Relaxed structures: WMo3N4

In WMo3N4, one Mo atom in 12 (site 2 of 2) was replaced by Nb or Ru. All runs used one cell of 32 atoms, in which the atoms and the lattice relaxed.

Nb substituting for Mo (site 2 of 2) in WMo3N4 (P-3m1), 1 in 12, relaxed in PBEsol (VASP):
{"group": "P-3m1", "cell": {"a": 5.673, "c": 11.384}, "sites": [["Mo", "2c", 0, 0, 0.2506], ["Mo", "3f", 0, 0.5, 0.5], ["Mo", "6i", 0.0003, 0.5002, 0.7491], ["N", "2d", "1/3", "2/3", 0.6286], ["N", "2d", "1/3", "2/3", 0.871], ["N", "6i", 0.1668, 0.3337, 0.1285], ["N", "6i", 0.1671, 0.3342, 0.3703], ["Nb", "1b", 0, 0, 0.5], ["W", "1a", 0, 0, 0], ["W", "3e", 0, 0.5, 0]]}

Ru substituting for Mo (site 2 of 2) in WMo3N4 (P-3m1), 1 in 12, relaxed in PBEsol (VASP):
{"group": "P-3m1", "cell": {"a": 5.662, "c": 11.367}, "sites": [["Mo", "2c", 0, 0, 0.2525], ["Mo", "3f", 0, 0.5, 0.5], ["Mo", "6i", 0.0023, 0.5011, 0.2514], ["N", "2d", "1/3", "2/3", 0.6287], ["N", "2d", "1/3", "2/3", 0.872], ["N", "6i", 0.1665, 0.333, 0.1291], ["N", "6i", 0.1692, 0.3383, 0.3705], ["Ru", "1b", 0, 0, 0.5], ["W", "1a", 0, 0, 0], ["W", "3e", 0, 0.5, 0]]}
